Computed properties of Zr2Pt2GePb (R3m)

This crystal was derived from Zr2Pt2GeSi (R3m; itself made from TiPtGe by substitution) by replacing Si by Pb.

Method
r2SCAN: meta-GGA DFT (our DFT code), gave the structure
HSE06: hybrid DFT (our DFT code), at the r2SCAN geometry
PBEsol: plane-wave DFT (our DFT code), relaxed for itself
SevenNet-0: machine-learned potential, relaxed for itself

Computing times, on virtual CPUs of a shared AMD EPYC server
Method | k-points | One run
r2SCAN (our DFT code) | 7×7×7 | 64 s on 1 CPU
PBEsol (our DFT code) | 7×7×7 | 44 s on 1 CPU
TASK (GPAW) | 7×7×7 | not given
HLE17 (VASP) | 7×7×7 | not given
HSE06 (our DFT code) | 4×4×4 | 91 s on 1 CPU
B3PW91 (VASP) | 4×4×4 | not given
SevenNet-0 | n/a | under 1 s on 1 CPU
One run is the wall time to compute the 6-atom cell from scratch, at fixed geometry with those k-points, plus any analysis of its bands, orbitals and charges, which differs between methods.

Spin-orbit coupling is left out of the properties listed below, though the crystal holds Pb and Pt.

Structure
The crystal is trigonal (R3m). Its primitive cell in extended XYZ format, in Å:
6
Lattice="4.4609 0 0 -2.2304 -3.8632 0 0 2.5755 -7.3325" pbc="T T T"
Pb 2.23 -1.288 -1.817
Ge 0 0 -5.49
Zr 2.23 -1.288 -7.267
Zr 2.23 1.288 -3.72
Pt 0 0 -2.859
Pt 2.23 1.288 -6.343

Properties
Property | Method and value
Band gap (eV) | r2SCAN gives 1.02, HSE06 gives 1.21, PBEsol gives 0.92
Formation energy (eV/atom) | r2SCAN gives −0.989, PBEsol gives −0.874, SevenNet-0 gives −0.812
Volume per atom (Å³) | r2SCAN gives 21.06, PBEsol gives 20.67, SevenNet-0 gives 21.57
Mean static permittivity | r2SCAN gives 21.2
Bulk modulus (GPa) | PBEsol gives 145, SevenNet-0 gives 121
Harmonic-mean electron mass (m_e) | r2SCAN gives 0.930, PBEsol gives 0.909
Harmonic-mean hole mass (m_e) | r2SCAN gives 0.37, PBEsol gives 0.40
Long-wavelength refractive index | r2SCAN gives 4.16

In r2SCAN the gap is indirect; the valence edge is mainly Zr d; the conduction edge is mainly Zr d and Pt d. The hybrid B3PW91 in the program VASP disagrees on the band gap, giving 1.69 eV.

Stability
At 0 K, r2SCAN finds no imaginary vibration at the zone centre.